Ag2H2PCl (Pm)

The starting structure is that of NaOH (P2_1/m), with O replaced by equal parts of P and Cl and Na replaced by Ag in one ordered arrangement.

How was it computed?
PBE+D3(BJ): plane-wave DFT (GPAW), gave the structure

Computing times, on virtual CPUs of a shared server
Method | k-points | One run
PBE+D3(BJ) (GPAW) | 10×8×6 | 3.7 min on 2 CPUs
One run is the wall time to compute the 6-atom cell from scratch, at fixed geometry with those k-points, plus any analysis of its bands, orbitals and charges, which differs between methods.

A machine-learned potential finds that this structure, once disturbed, distorts and gains at least 6 meV per atom. The formation energy's elemental references include orthorhombic P.

Where are the atoms?
Monoclinic, Pm (No. 6), with a = 3.749 Å, b = 4.584 Å, c = 6.214 Å, β = 101.7°
H 1a (0.160, 0, 0.488), 1b (0.997, 1/2, 0.616)
P 1b (0.352, 1/2, 0.755)
Cl 1a (0.889, 0, 0.295)
Ag 1a (0.522, 0, 0.770), 1b (0.080, 1/2, 0.076)

What does the calculation predict?
Method | Band gap (eV) | Formation energy (eV/atom) | Volume per atom (Å³)
PBE+D3(BJ) | 0.85 | 0.127 | 17.43

In PBE+D3(BJ) the gap is indirect; the valence edge is mainly P p and Ag d.

What is known of its stability?
In PBE+D3(BJ) it is unstable against its elements.